Relaxed structures: Zn3S2Te

Films of Zn3S2Te with (10-10) faces were cut to different thicknesses. Each has the bulk's composition, and bare surfaces. Indices refer to the conventional cell of the ordered crystal (P63mc). The in-plane lattice was held at the bulk's, and all atoms relaxed.

The (10-10) surface of Zn3S2Te (P63mc), 3.4 Å film, relaxed in HSE06:
12
Lattice="4.0065 0 0 0 19.6926 0 0 0 15.2832" pbc="T T F"
S 0 4.741 6.017
Te 2.003 17.23 6.448
Zn 0 2.925 7.068
S 0 10.797 7.294
Zn 2.003 19.556 7.45
Zn 0 6.291 7.604
Zn 0 16.137 7.679
Zn 2.003 9.71 7.833
S 0 0.951 7.99
Zn 0 12.771 8.215
Te 2.003 7.383 8.835
S 0 14.587 9.267

The (10-10) surface of Zn3S2Te (P63mc), 3.4 Å film, relaxed in PBEsol:
12
Lattice="3.9543 0 0 0 19.4482 0 0 0 15.2832" pbc="T T F"
S 0 4.658 6.032
Te 1.977 17.034 6.475
Zn 0 2.88 7.124
S 0 10.666 7.203
Zn 1.977 19.33 7.502
Zn 0 6.207 7.596
Zn 0 15.931 7.687
Zn 1.977 9.606 7.781
S 0 0.942 8.08
Zn 0 12.605 8.159
Te 1.977 7.31 8.808
S 0 14.382 9.251

The (10-10) surface of Zn3S2Te (P63mc), 3.4 Å film, relaxed in r2SCAN:
12
Lattice="3.9845 0 0 0 19.5663 0 0 0 15.2832" pbc="T T F"
S 0 4.693 6.033
Te 1.992 17.128 6.477
Zn 0 2.902 7.105
S 0 10.729 7.253
Zn 1.992 19.444 7.479
Zn 0 6.249 7.596
Zn 0 16.032 7.688
Zn 1.992 9.66 7.804
S 0 0.946 8.03
Zn 0 12.685 8.179
Te 1.992 7.345 8.806
S 0 14.476 9.251

The (10-10) surface of Zn3S2Te (P63mc), 6.8 Å film, relaxed in HSE06:
24
Lattice="4.0065 0 0 0 19.6926 0 0 0 18.7081" pbc="T T F"
S 0 3.798 6.224
S 0 10.936 6.234
Zn 0 5.925 6.608
Zn 2.003 10.085 7.228
Te 2.003 7.446 7.309
Te 2.003 17.396 7.352
Zn 0 12.639 7.544
Zn 0 3.42 8.386
Zn 2.003 19.685 8.439
Zn 0 16.574 8.796
S 0 1.051 9.142
S 0 14.123 9.1
S 2.003 4.277 9.608
S 2.003 10.897 9.566
Zn 2.003 6.728 9.912
Zn 0 9.838 10.269
Zn 2.003 13.266 10.322
Zn 2.003 2.793 11.164
Te 0 7.549 11.356
Te 0 17.293 11.399
Zn 0 0.239 11.48
Zn 2.003 15.772 12.1
S 2.003 1.09 12.474
S 2.003 13.645 12.484

The (10-10) surface of Zn3S2Te (P63mc), 6.8 Å film, relaxed in PBEsol:
24
Lattice="3.9543 0 0 0 19.4482 0 0 0 18.7081" pbc="T T F"
S 0 3.732 6.257
S 0 10.783 6.257
Zn 0 5.837 6.681
Te 1.977 7.357 7.344
Zn 1.977 9.975 7.282
Te 1.977 17.182 7.36
Zn 0 12.458 7.584
Zn 0 3.399 8.415
Zn 1.977 19.435 8.475
Zn 0 16.372 8.804
S 0 1.058 9.138
S 0 13.962 9.106
S 1.977 4.238 9.602
S 1.977 10.782 9.57
Zn 1.977 6.648 9.904
Zn 0 9.711 10.233
Zn 1.977 13.123 10.293
Zn 1.977 2.734 11.124
Te 0 7.457 11.348
Zn 0 0.251 11.426
Te 0 17.081 11.364
Zn 1.977 15.561 12.028
S 1.977 1.059 12.452
S 1.977 13.456 12.452

The (10-10) surface of Zn3S2Te (P63mc), 6.8 Å film, relaxed in r2SCAN:
24
Lattice="3.9845 0 0 0 19.5663 0 0 0 18.7081" pbc="T T F"
S 0 3.762 6.251
S 0 10.861 6.254
Zn 0 5.875 6.65
Te 1.992 7.401 7.307
Zn 1.992 10.032 7.265
Te 1.992 17.278 7.366
Zn 0 12.56 7.55
Zn 0 3.403 8.407
Zn 1.992 19.557 8.446
Zn 0 16.474 8.813
S 0 1.048 9.128
S 0 14.038 9.096
S 1.992 4.255 9.612
S 1.992 10.831 9.58
Zn 1.992 6.691 9.895
Zn 0 9.774 10.262
Zn 1.992 13.186 10.302
Zn 1.992 2.777 11.158
Te 0 7.495 11.342
Zn 0 0.248 11.443
Te 0 17.184 11.401
Zn 1.992 15.658 12.058
S 1.992 1.078 12.454
S 1.992 13.545 12.458

The (10-10) surface of Zn3S2Te (P63mc), 10.3 Å film, relaxed in HSE06:
36
Lattice="4.0065 0 0 0 19.6926 0 0 0 22.1329" pbc="T T F"
S 0 3.688 6.321
S 0 10.847 6.396
Zn 0 5.821 6.583
Te 2.003 7.389 7.171
Te 2.003 17.365 7.152
Zn 2.003 10.018 7.423
Zn 0 12.556 7.678
Zn 2.003 19.634 8.32
Zn 0 3.34 8.505
Zn 0 16.625 8.62
S 0 0.95 9.044
S 0 14.16 9.129
Zn 2.003 6.418 9.643
S 2.003 4.08 9.708
S 2.003 10.944 9.733
Zn 2.003 13.315 10.234
Zn 0 10.134 10.819
Te 0 7.489 10.95
Te 0 17.336 11.183
Zn 0 0.288 11.314
Zn 2.003 3.468 11.898
S 2.003 1.097 12.4
S 2.003 13.927 12.425
Zn 2.003 16.264 12.49
S 0 4.313 13.004
S 0 10.797 13.089
Zn 0 6.779 13.513
Zn 0 13.187 13.628
Zn 2.003 9.788 13.813
Zn 0 2.71 14.455
Zn 2.003 0.171 14.71
Te 2.003 7.518 14.981
Te 2.003 17.236 14.962
Zn 0 15.667 15.549
S 0 1.001 15.737
S 0 13.534 15.812

The (10-10) surface of Zn3S2Te (P63mc), 10.3 Å film, relaxed in PBEsol:
36
Lattice="3.9543 0 0 0 19.4482 0 0 0 22.1329" pbc="T T F"
S 0 3.632 6.362
S 0 10.711 6.449
Zn 0 5.743 6.684
Te 1.977 7.314 7.214
Te 1.977 17.139 7.186
Zn 1.977 9.918 7.502
Zn 0 12.39 7.751
Zn 1.977 19.368 8.385
Zn 0 3.302 8.537
Zn 0 16.415 8.656
S 0 0.947 9.065
S 0 14.006 9.172
Zn 1.977 6.331 9.645
S 1.977 4.02 9.71
S 1.977 10.811 9.764
Zn 1.977 13.156 10.244
Zn 0 10.008 10.828
Te 0 7.391 10.947
Te 0 17.115 11.186
Zn 0 0.284 11.305
Zn 1.977 3.432 11.889
S 1.977 1.087 12.369
S 1.977 13.744 12.423
Zn 1.977 16.055 12.488
S 0 4.282 12.961
S 0 10.672 13.068
Zn 0 6.691 13.477
Zn 0 13.026 13.596
Zn 1.977 9.643 13.748
Zn 0 2.666 14.381
Zn 1.977 0.194 14.631
Te 1.977 7.415 14.947
Te 1.977 17.038 14.919
Zn 0 15.467 15.449
S 0 0.987 15.684
S 0 13.356 15.771

The (10-10) surface of Zn3S2Te (P63mc), 10.3 Å film, relaxed in r2SCAN:
36
Lattice="3.9845 0 0 0 19.5663 0 0 0 22.1329" pbc="T T F"
S 0 3.655 6.352
S 0 10.776 6.427
Zn 0 5.774 6.639
Te 1.992 7.346 7.178
Te 1.992 17.25 7.176
Zn 1.992 9.964 7.469
Zn 0 12.48 7.696
Zn 1.992 19.507 8.346
Zn 0 3.32 8.529
Zn 0 16.519 8.643
S 0 0.949 9.052
S 0 14.076 9.139
Zn 1.992 6.375 9.637
S 1.992 4.051 9.717
S 1.992 10.872 9.755
Zn 1.992 13.23 10.234
Zn 0 10.068 10.826
Te 0 7.438 10.941
Te 0 17.221 11.192
Zn 0 0.285 11.307
Zn 1.992 3.447 11.899
S 1.992 1.089 12.378
S 1.992 13.834 12.416
Zn 1.992 16.158 12.496
S 0 4.293 12.994
S 0 10.733 13.081
Zn 0 6.736 13.49
Zn 0 13.103 13.604
Zn 1.992 9.723 13.787
Zn 0 2.697 14.437
Zn 1.992 0.181 14.664
Te 1.992 7.467 14.957
Te 1.992 17.129 14.955
Zn 0 15.557 15.494
S 0 0.993 15.706
S 0 13.438 15.781
